Relaxed structures: Hg3ZnSeTe3

In Hg3ZnSeTe3, a fraction x of the Hg atoms was replaced by Be. Every composition used one cell of 8 atoms with 3 of these sites, and the atoms and the lattice relaxed.

Hg3ZnSeTe3 (Pmm2), relaxed in HSE06 (VASP):
{"group": "Pmm2", "cell": {"a": 4.503, "b": 8.965, "c": 6.368}, "sites": [["Hg", "1d", 0.5, 0.5, 0.4791], ["Hg", "2g", 0, 0.2508, 0.0069], ["Se", "1b", 0, 0.5, 0.2423], ["Te", "1a", 0, 0, 0.2773], ["Te", "2h", 0.5, 0.2449, 0.7403], ["Zn", "1c", 0.5, 0, 0.507]]}

BeHg2ZnSeTe3 (Pm), relaxed in r2SCAN (GPAW):
{"group": "Pm", "cell": {"a": 6.132, "b": 4.309, "c": 8.639, "beta": 90.24}, "sites": [["Be", "1a", 0.0166, 0, 0.26], ["Hg", "1a", 0.0058, 0, 0.7585], ["Hg", "1b", 0.4777, 0.5, 0.4682], ["Se", "1a", 0.2128, 0, 0.4753], ["Te", "1a", 0.262, 0, 0.0309], ["Te", "1b", 0.7134, 0.5, 0.7512], ["Te", "1b", 0.8008, 0.5, 0.2406], ["Zn", "1b", 0.5108, 0.5, 0.0153]]}

BeHg2ZnSeTe3 (Pm), relaxed in SCAN+rVV10 (VASP):
{"group": "Pm", "cell": {"a": 6.054, "b": 4.277, "c": 8.566, "beta": 90.07}, "sites": [["Be", "1a", 0.0179, 0, 0.2631], ["Hg", "1a", 0.9997, 0, 0.7676], ["Hg", "1b", 0.4764, 0.5, 0.4626], ["Se", "1a", 0.2124, 0, 0.4789], ["Te", "1a", 0.2628, 0, 0.0308], ["Te", "1b", 0.7146, 0.5, 0.7451], ["Te", "1b", 0.8019, 0.5, 0.24], ["Zn", "1b", 0.5144, 0.5, 0.0119]]}

BeHg2ZnSeTe3 (Pm), relaxed in HSE06 (VASP):
{"group": "Pm", "cell": {"a": 6.154, "b": 4.313, "c": 8.615, "beta": 90.29}, "sites": [["Be", "1a", 0.016, 0, 0.2602], ["Hg", "1a", 0.0059, 0, 0.753], ["Hg", "1b", 0.4787, 0.5, 0.4712], ["Se", "1a", 0.2165, 0, 0.4737], ["Te", "1a", 0.2564, 0, 0.0296], ["Te", "1b", 0.7166, 0.5, 0.7517], ["Te", "1b", 0.8012, 0.5, 0.2435], ["Zn", "1b", 0.5087, 0.5, 0.017]]}

Be2HgZnSeTe3 (Pmm2), relaxed in r2SCAN (GPAW):
{"group": "Pmm2", "cell": {"a": 4.142, "b": 8.233, "c": 5.982}, "sites": [["Be", "2g", 0, 0.2599, 0.0077], ["Hg", "1d", 0.5, 0.5, 0.4796], ["Se", "1b", 0, 0.5, 0.1933], ["Te", "1a", 0, 0, 0.2397], ["Te", "2h", 0.5, 0.2438, 0.783], ["Zn", "1c", 0.5, 0, 0.5059]]}

Be2HgZnSeTe3 (Pmm2), relaxed in HSE06 (VASP):
{"group": "Pmm2", "cell": {"a": 4.137, "b": 8.207, "c": 5.999}, "sites": [["Be", "2g", 0, 0.2609, 0.0078], ["Hg", "1d", 0.5, 0.5, 0.4788], ["Se", "1b", 0, 0.5, 0.1955], ["Te", "1a", 0, 0, 0.2352], ["Te", "2h", 0.5, 0.2456, 0.7846], ["Zn", "1c", 0.5, 0, 0.5055]]}

Be3ZnSeTe3 (Pmm2), relaxed in PBEsol (VASP):
{"group": "Pmm2", "cell": {"a": 3.963, "b": 7.987, "c": 5.581}, "sites": [["Be", "1d", 0.5, 0.5, 0.4742], ["Be", "2g", 0, 0.2735, 0.0113], ["Se", "1b", 0, 0.5, 0.2566], ["Te", "1a", 0, 0, 0.2173], ["Te", "2h", 0.5, 0.2715, 0.7593], ["Zn", "1c", 0.5, 0, 0.5108]]}

Be3ZnSeTe3 (Pmm2), relaxed in r2SCAN (GPAW):
{"group": "Pmm2", "cell": {"a": 3.992, "b": 8.036, "c": 5.619}, "sites": [["Be", "1d", 0.5, 0.5, 0.476], ["Be", "2g", 0, 0.2729, 0.0107], ["Se", "1b", 0, 0.5, 0.2557], ["Te", "1a", 0, 0, 0.2201], ["Te", "2h", 0.5, 0.2701, 0.7586], ["Zn", "1c", 0.5, 0, 0.5097]]}

Be3ZnSeTe3 (Pmm2), relaxed in SCAN+rVV10 (VASP):
{"group": "Pmm2", "cell": {"a": 3.972, "b": 7.996, "c": 5.6}, "sites": [["Be", "1d", 0.5, 0.5, 0.4751], ["Be", "2g", 0, 0.2734, 0.011], ["Se", "1b", 0, 0.5, 0.2562], ["Te", "1a", 0, 0, 0.2193], ["Te", "2h", 0.5, 0.2705, 0.7587], ["Zn", "1c", 0.5, 0, 0.5099]]}

Be3ZnSeTe3 (Pmm2), relaxed in HSE06 (VASP):
{"group": "Pmm2", "cell": {"a": 3.977, "b": 8.02, "c": 5.624}, "sites": [["Be", "1d", 0.5, 0.5, 0.4759], ["Be", "2g", 0, 0.2742, 0.0109], ["Se", "1b", 0, 0.5, 0.2567], ["Te", "1a", 0, 0, 0.2154], ["Te", "2h", 0.5, 0.2722, 0.7599], ["Zn", "1c", 0.5, 0, 0.5104]]}
